Relaxed structures: TiTaRu2

One point defect at a time was put into TiTaRu2: Ta-on-Ru antisite; Ta vacancy. The perfect cell has 32 atoms. Its lattice was held, and the atoms relaxed.

A neutral Ta-on-Ru antisite in TiTaRu2 (P4/mmm), 32-atom cell, relaxed in PBEsol:
{"group": "I4mm", "cell": {"a": 8.677, "c": 12.561}, "sites": [["Ru", "2a", 0, 0, 0.1263], ["Ru", "2a", 0, 0, 0.6304], ["Ru", "2a", 0, 0, 0.8715], ["Ru", "4b", 0, 0.5, 0.1295], ["Ru", "4b", 0, 0.5, 0.3707], ["Ru", "8c", 0.2468, 0.2468, 0.8706], ["Ru", "8c", 0.2499, 0.2499, 0.1286], ["Ta", "2a", 0, 0, 0.3726], ["Ta", "8d", 0, 0.2505, 0.9998], ["Ta", "8d", 0, 0.2509, 0.5006], ["Ti", "8d", 0, 0.2498, 0.7498], ["Ti", "8d", 0, 0.2505, 0.2504]]}
